Pd9NiSn2 (P4/mmm)

The starting structure is a calculated one from the Alexandria database (agm005855308).

Our DFT code relaxed the cell in PBEsol, with our DFT code's soft PAW datasets, plane waves to 420 eV, Gaussian smearing of 0.1 eV. That geometry also served for the hybrid HSE06 (our DFT code). A copy was also relaxed with the machine-learned potential PET-OMat-S.

Computing times, on virtual CPUs of a shared AMD EPYC server
Method | k-points | One run
PBEsol (our DFT code) | 8×8×3 | 50 s on 1 CPU
r2SCAN (our DFT code) | 8×8×3 | 37 s on 1 CPU
r2SCAN-L (VASP) | 8×8×3 | not given
HSE06 (our DFT code) | 8×8×3 | 52 s on 8 CPUs
PET-OMat-S | n/a | under 1 s on 1 CPU
PBEsol+DMFT (w2dynamics) | 10×10×4 | not given
One run is the wall time to compute the 12-atom cell from scratch, at fixed geometry with those k-points, plus any analysis of its bands, orbitals and charges, which differs between methods. DMFT's k-points and times are for primitive cells, which can have fewer atoms, and one run covers its bands and all the iterations of its loop.

The properties listed below are for a state without spin. A further run found that under PBEsol a magnetic state lies lower, so the missing moment comes from the set-up and isn't that functional's prediction. Bulk Pd9NiSn2 was computed without spin, since parallel spins gain little or nothing in it. At its relaxed geometry under PBEsol, an antiparallel start keeps its moments and ends about 15 meV per magnetic atom lower, so the moment, gap and stability given are not the ground state's. HSE06 tends to make a metal's bands too wide and its moments too large, so a GGA is often nearer to measurement. The density of states is a broadened average over interpolated bands, and can be 20% or more from the value at the Fermi level itself.

Property | PBEsol | PET-OMat-S | HSE06
Formation energy (eV/atom) | −0.322 | −0.317 | n/a
Bulk modulus (GPa) | 188 | 151 | n/a
Density of states within 0.4 eV of E_F (states/eV per atom) | 1.06 | n/a | 0.65
Shear modulus (GPa) | 52 | 46 | n/a

At 0 K, PBEsol finds no imaginary vibration at the zone centre.

The crystal is tetragonal (P4/mmm). Its primitive cell in fractional coordinates:
a, b, c = 3.952, 3.952, 11.519 Å; α, β, γ = 90°, 90°, 90°
Ni 0 0 0
Pd 0.5 0.5 0
Pd 0 0.5 0.5
Pd 0.5 0 0.5
Pd 0.5 0.5 0.3279
Pd 0.5 0.5 0.6721
Pd 0 0.5 0.1567
Pd 0 0.5 0.8433
Pd 0.5 0 0.1567
Pd 0.5 0 0.8433
Sn 0 0 0.3258
Sn 0 0 0.6742